Relaxed structures: Ba2CuP2O8

The outermost plane of O on both faces of a (001) film of Ba2CuP2O8 was replaced by S or Se. The film has 26 atoms in its cell. They relaxed, at the in-plane lattice that an earlier step gave it.

A (001) film of Ba2CuP2O8, about 13 Å thick, spin-polarized, not the ground state, relaxed in PBEsol:
26
Lattice="5.1329 0 0 -2.5665 6.0518 0 0 0 24.1347" pbc="T T F"
O 2.566 4.387 6.547
O 2.566 1.793 6.613
Ba 0 5.313 7.007
P 2.566 3.093 7.389
O -1.302 3.224 8.341
O 1.302 3.224 8.341
Cu 0 1.855 8.749
O 1.309 0.477 9.181
O 3.824 0.477 9.181
P 2.566 0.608 10.118
Ba 2.566 4.468 10.631
O 2.566 1.893 10.93
O 0 5.422 11.044
O 0 0.103 13.091
O 2.566 3.632 13.205
Ba 2.566 1.057 13.504
P 2.566 4.917 14.017
O -1.309 5.049 14.954
O 1.309 5.049 14.954
Cu 0 3.67 15.386
O 1.302 2.301 15.794
O 3.831 2.301 15.794
P 2.566 2.432 16.745
Ba 0 0.212 17.127
O 2.566 3.732 17.521
O 2.566 1.138 17.588

A (001) film of Ba2CuP2O8, about 13 Å thick, with S for the outermost O, spin-polarized, relaxed in PBEsol:
26
Lattice="5.1329 0 0 -2.5665 6.0518 0 0 0 24.0402" pbc="T T F"
S 2.566 1.574 5.518
S 2.566 4.713 5.846
P 2.566 2.969 6.916
Ba 0 5.173 7.157
O 1.336 3.001 7.91
O 3.797 3.001 7.91
Cu 0 1.698 8.456
O 1.308 0.417 9.189
O 3.825 0.417 9.189
P 2.566 0.586 10.106
Ba 2.566 4.459 10.593
O 2.566 1.896 10.881
O 0 5.422 11.072
O 0 0.103 12.968
O 2.566 3.629 13.159
Ba 2.566 1.067 13.447
P 2.566 4.939 13.934
O -1.308 5.108 14.851
O 1.308 5.108 14.851
Cu 0 3.828 15.584
O 1.336 2.524 16.13
O 3.797 2.524 16.13
Ba 0 0.352 16.883
P 2.566 2.557 17.124
S 2.566 0.812 18.194
S 2.566 3.951 18.522

A (001) film of Ba2CuP2O8, about 13 Å thick, with Se for the outermost O, spin-polarized, relaxed in PBEsol:
26
Lattice="5.1329 0 0 -2.5665 6.0518 0 0 0 24.0402" pbc="T T F"
Se 2.566 1.383 5.112
Se 2.566 4.71 5.463
P 2.566 2.853 6.684
Ba 0 5.072 7.124
O 1.331 2.86 7.649
O 3.802 2.86 7.649
Cu 0 1.572 8.308
O 1.312 0.325 9.158
O 3.821 0.325 9.158
P 2.566 0.546 10.062
Ba 2.566 4.48 10.674
O 2.566 1.892 10.783
O 0 5.439 11.105
O 0 0.086 12.935
O 2.566 3.633 13.257
Ba 2.566 1.045 13.366
P 2.566 4.979 13.978
O -1.312 5.2 14.882
O 1.312 5.2 14.882
Cu 0 3.953 15.732
O 1.331 2.665 16.391
O 3.802 2.665 16.391
Ba 0 0.453 16.916
P 2.566 2.672 17.356
Se 2.566 0.816 18.577
Se 2.566 4.142 18.928
